Relaxed structures: Cd3SeTe2

The amount of Cl in Cd3SeTe2 was varied, by putting it in place of one Se atom in cells of 54 and 30 atoms. In each cell the atoms and the lattice relaxed.

Cd3SeTe2 (I-4m2), relaxed in LDA (GPAW):
{"group": "I-4m2", "cell": {"a": 4.442, "c": 18.631}, "sites": [["Cd", "2b", 0, 0, 0.5], ["Cd", "4e", 0, 0, 0.1744], ["Se", "2d", 0, 0.5, 0.75], ["Te", "4f", 0, 0.5, 0.0873]]}

Cd3SeTe2 (I-4m2), relaxed in PBE+D3 (SIESTA):
{"group": "I-4m2", "cell": {"a": 4.532, "c": 18.841}, "sites": [["Cd", "2b", 0, 0, 0.5], ["Cd", "4e", 0, 0, 0.1755], ["Se", "2d", 0, 0.5, 0.75], ["Te", "4f", 0, 0.5, 0.0879]]}

Cl substituting for Se in Cd3SeTe2 (I-4m2), 11.1% Cl, relaxed in PBEsol (Quantum ESPRESSO):
{"group": "I-4m2", "cell": {"a": 13.581, "c": 19.008}, "sites": [["Cd", "2a", 0, 0, 0], ["Cd", "4e", 0, 0, 0.3252], ["Cd", "8g", 0.1669, 0.1669, 0.5], ["Cd", "8i", 0, 0.3228, 0.673], ["Cd", "8i", 0, 0.3328, 0.3257], ["Cd", "8i", 0, 0.3347, 0.9996], ["Cd", "16j", 0.1654, 0.1687, 0.1746], ["Cl", "2d", 0, 0.5, 0.75], ["Se", "8h", 0.166, 0.334, 0.25], ["Se", "8i", 0, 0.1642, 0.7525], ["Te", "4f", 0, 0.5, 0.0874], ["Te", "8i", 0, 0.1662, 0.4129], ["Te", "8i", 0, 0.1676, 0.0864], ["Te", "16j", 0.1663, 0.333, 0.9118]]}

Cl substituting for Se in Cd3SeTe2 (I-4m2), 11.1% Cl, relaxed in PBE+D3 (SIESTA):
{"group": "I-4m2", "cell": {"a": 13.634, "c": 18.872}, "sites": [["Cd", "2a", 0, 0, 0], ["Cd", "4e", 0, 0, 0.3252], ["Cd", "8g", 0.168, 0.168, 0.5], ["Cd", "8i", 0, 0.3225, 0.6765], ["Cd", "8i", 0, 0.3329, 0.326], ["Cd", "8i", 0, 0.3353, 0.998], ["Cd", "16j", 0.1643, 0.17, 0.1749], ["Cl", "2d", 0, 0.5, 0.75], ["Se", "8h", 0.1651, 0.3349, 0.25], ["Se", "8i", 0, 0.1622, 0.7542], ["Te", "4f", 0, 0.5, 0.0869], ["Te", "8i", 0, 0.1663, 0.4131], ["Te", "8i", 0, 0.1687, 0.0855], ["Te", "16j", 0.1664, 0.3334, 0.5899]]}

Cl substituting for Se in Cd3SeTe2 (I-4m2), 20% Cl, relaxed in PBEsol (Quantum ESPRESSO):
{"group": "I-4", "cell": {"a": 10.15, "c": 18.967}, "sites": [["Cd", "2b", 0, 0, 0.5], ["Cd", "4e", 0, 0, 0.1752], ["Cd", "8g", 0.0987, 0.7003, 0.3248], ["Cd", "8g", 0.1003, 0.6997, 0.0017], ["Cd", "8g", 0.1052, 0.7113, 0.6712], ["Cl", "2d", 0, 0.5, 0.75], ["Se", "8g", 0.0987, 0.2008, 0.2486], ["Te", "4f", 0, 0.5, 0.0883], ["Te", "8g", 0.0972, 0.2001, 0.9126], ["Te", "8g", 0.1021, 0.2004, 0.5871]]}

Cl substituting for Se in Cd3SeTe2 (I-4m2), 20% Cl, relaxed in LDA (GPAW):
{"group": "I-4", "cell": {"a": 9.977, "c": 18.629}, "sites": [["Cd", "2b", 0, 0, 0.5], ["Cd", "4e", 0, 0, 0.1746], ["Cd", "8g", 0.0988, 0.7004, 0.3253], ["Cd", "8g", 0.1005, 0.6997, 0.0016], ["Cd", "8g", 0.1046, 0.7098, 0.6717], ["Cl", "2d", 0, 0.5, 0.75], ["Se", "8g", 0.0988, 0.2007, 0.2486], ["Te", "4f", 0, 0.5, 0.0881], ["Te", "8g", 0.0973, 0.2004, 0.9127], ["Te", "8g", 0.1016, 0.2006, 0.5871]]}

Cl substituting for Se in Cd3SeTe2 (I-4m2), 20% Cl, relaxed in r2SCAN (VASP):
{"group": "I-4", "cell": {"a": 10.245, "c": 19.099}, "sites": [["Cd", "2b", 0, 0, 0.5], ["Cd", "4e", 0, 0, 0.1748], ["Cd", "8g", 0.0997, 0.6997, 0.0013], ["Cd", "8g", 0.0999, 0.6996, 0.325], ["Cd", "8g", 0.1053, 0.7118, 0.6718], ["Cl", "2d", 0, 0.5, 0.75], ["Se", "8g", 0.0972, 0.2008, 0.2487], ["Te", "4f", 0, 0.5, 0.0881], ["Te", "8g", 0.0982, 0.2003, 0.9124], ["Te", "8g", 0.1017, 0.2006, 0.5873]]}

Cl substituting for Se in Cd3SeTe2 (I-4m2), 20% Cl, relaxed in PBE+D3 (SIESTA):
{"group": "I-4", "cell": {"a": 10.226, "c": 18.673}, "sites": [["Cd", "2b", 0, 0, 0.5], ["Cd", "4e", 0, 0, 0.1738], ["Cd", "8g", 0.0992, 0.7007, 0.3247], ["Cd", "8g", 0.1007, 0.7004, 0.0019], ["Cd", "8g", 0.1038, 0.7101, 0.6755], ["Cl", "2d", 0, 0.5, 0.75], ["Se", "8g", 0.0961, 0.2012, 0.2474], ["Te", "4f", 0, 0.5, 0.0886], ["Te", "8g", 0.098, 0.2027, 0.9118], ["Te", "8g", 0.1006, 0.2013, 0.5878]]}
